Crystal record: CaAg2GaS4 (I-42m)

The starting structure is a calculated one from the Alexandria database (agm004774392).

We optimised the atoms and lattice with plane-wave r2SCAN in our DFT code, keeping the symmetry. For comparison we relaxed it with PBEsol (our DFT code) and the machine-learned potential MACE-MPA-0.

Computing times, on virtual CPUs of a shared Intel Xeon server
Method | k-points | One run
r2SCAN (our DFT code) | 8×8×8 | 2.5 min on 1 CPU
r2SCAN (VASP) | 8×8×8 | not given
PBEsol (our DFT code) | 8×8×8 | 2.2 min on 1 CPU
HSE06 (our DFT code) | 8×8×8 | 2.1 min on 12 CPUs
HISS (our DFT code) | 8×8×8 | 1.7 min on 12 CPUs
MACE-MPA-0 | n/a | under 1 s on 1 CPU
One run is the wall time to compute the 8-atom cell from scratch, at fixed geometry with those k-points, plus any analysis of its bands, orbitals and charges, which differs between methods.

The formation energy's elemental references include the S8 molecule. The density of states is a broadened average over interpolated bands, and can be 20% or more from the value at the Fermi level itself.

{"space_group": "I-42m (No. 121)", "abc_angstrom": [6.863, 6.863, 7.099], "angles": [90, 90, 90], "sites": [["S", "8i", 0.3097, 0.3097, 0.1901], ["Ca", "2a", 0, 0, 0], ["Ga", "2b", 0, 0, 0.5], ["Ag", "4d", 0, 0.5, 0.25]]}

At 0 K, PBEsol finds no imaginary vibration at the zone centre, though MACE-MPA-0 finds it unstable, with imaginary vibration in a supercell of 64 atoms (down to 44i cm⁻¹).

Property | r2SCAN | PBEsol | MACE-MPA-0
Formation energy (eV/atom) | −0.917 | −0.787 | −0.752
Volume per atom (Å³) | 20.89 | 20.12 | 21.29
Bulk modulus (GPa) | n/a | 62 | 53
Density of states at E_F (states/eV per atom) | 0.29 | 0.29 | n/a
Shear modulus (GPa) | n/a | 20 | 19
Debye temperature from elasticity (K) | n/a | 253 | 251
Highest phonon at Γ (cm⁻¹) | n/a | 346 | 316

It has no band gap in r2SCAN, and the states at the Fermi level are mainly S p and Ag d. It has none in HSE06 or HISS either.